Relaxed structures: LiCu3

In LiCu3, a fraction x of the Cu atoms was replaced by Ni. Every composition used one cell of 8 atoms with 6 of these sites, and the atoms and the lattice relaxed.

LiCu3 (Pm-3m), relaxed in LDA (VASP):
{"group": "Pm-3m", "cell": {"a": 3.528}, "sites": [["Cu", "3c", 0, 0.5, 0.5], ["Li", "1a", 0, 0, 0]]}

LiCu3 (Pm-3m), relaxed in TM (VASP):
{"group": "Pm-3m", "cell": {"a": 3.563}, "sites": [["Cu", "3c", 0, 0.5, 0.5], ["Li", "1a", 0, 0, 0]]}

LiCu2Ni (P4/mmm), relaxed in r2SCAN (our DFT code):
{"group": "P4/mmm", "cell": {"a": 3.572, "c": 3.484}, "sites": [["Cu", "2e", 0, 0.5, 0.5], ["Li", "1a", 0, 0, 0], ["Ni", "1c", 0.5, 0.5, 0]]}

LiCu2Ni (P4/mmm), relaxed in PBEsol (our DFT code):
{"group": "P4/mmm", "cell": {"a": 3.562, "c": 3.465}, "sites": [["Cu", "2e", 0, 0.5, 0.5], ["Li", "1a", 0, 0, 0], ["Ni", "1c", 0.5, 0.5, 0]]}

LiCu2Ni (P4/mmm), relaxed in HSE06 (our DFT code):
{"group": "P4/mmm", "cell": {"a": 3.609, "c": 3.537}, "sites": [["Cu", "2e", 0, 0.5, 0.5], ["Li", "1a", 0, 0, 0], ["Ni", "1c", 0.5, 0.5, 0]]}

Li2Cu3Ni3 (Fmmm), relaxed in PBEsol (our DFT code):
{"group": "Fmmm", "cell": {"a": 6.897, "b": 7.015, "c": 7.157}, "sites": [["Cu", "4a", 0, 0, 0], ["Cu", "8c", 0, 0.25, 0.25], ["Li", "8d", 0.25, 0, 0.25], ["Ni", "4b", 0, 0, 0.5], ["Ni", "8e", 0.25, 0.25, 0]]}

Li2Cu3Ni3 (Fmmm), relaxed in LDA (VASP):
{"group": "Fmmm", "cell": {"a": 6.83, "b": 6.933, "c": 7.063}, "sites": [["Cu", "4a", 0, 0, 0], ["Cu", "8c", 0, 0.25, 0.25], ["Li", "8d", 0.25, 0, 0.25], ["Ni", "4b", 0, 0, 0.5], ["Ni", "8e", 0.25, 0.25, 0]]}

Li2Cu3Ni3 (Fmmm), relaxed in TM (VASP):
{"group": "Fmmm", "cell": {"a": 6.904, "b": 7.002, "c": 7.13}, "sites": [["Cu", "4a", 0, 0, 0], ["Cu", "8c", 0, 0.25, 0.25], ["Li", "8d", 0.25, 0, 0.25], ["Ni", "4b", 0, 0, 0.5], ["Ni", "8e", 0.25, 0.25, 0]]}

Li2Cu3Ni3 (Fmmm), relaxed in HSE06 (our DFT code):
{"group": "Fmmm", "cell": {"a": 7.027, "b": 7.157, "c": 7.159}, "sites": [["Cu", "4b", 0, 0, 0.5], ["Cu", "8c", 0, 0.25, 0.25], ["Li", "8e", 0.25, 0.25, 0], ["Ni", "4a", 0, 0, 0], ["Ni", "8d", 0.25, 0, 0.25]]}

Li2CuNi5 (I4/mmm), spin-polarized, relaxed in PBEsol (our DFT code):
{"group": "I4/mmm", "cell": {"a": 4.873, "c": 7.074}, "sites": [["Cu", "2b", 0, 0, 0.5], ["Li", "4c", 0, 0.5, 0], ["Ni", "2a", 0, 0, 0], ["Ni", "8f", 0.25, 0.25, 0.25]]}

Li2CuNi5 (I4/mmm), spin-polarized, relaxed in HSE06 (our DFT code) (doubtful):
{"group": "I4/mmm", "cell": {"a": 4.981, "c": 7.54}, "sites": [["Cu", "2b", 0, 0, 0.5], ["Li", "4c", 0, 0.5, 0], ["Ni", "2a", 0, 0, 0], ["Ni", "8f", 0.25, 0.25, 0.25]]}

LiNi3 (Pm-3m), spin-polarized, relaxed in LDA (VASP) (doubtful):
{"group": "Pm-3m", "cell": {"a": 3.415}, "sites": [["Li", "1a", 0, 0, 0], ["Ni", "3c", 0, 0.5, 0.5]]}

LiNi3 (Pm-3m), spin-polarized, relaxed in TM (VASP):
{"group": "Pm-3m", "cell": {"a": 3.463}, "sites": [["Li", "1a", 0, 0, 0], ["Ni", "3c", 0, 0.5, 0.5]]}

LiNi3 (Pm-3m), spin-polarized, relaxed in HSE06 (our DFT code):
{"group": "Pm-3m", "cell": {"a": 3.516}, "sites": [["Li", "1a", 0, 0, 0], ["Ni", "3c", 0, 0.5, 0.5]]}
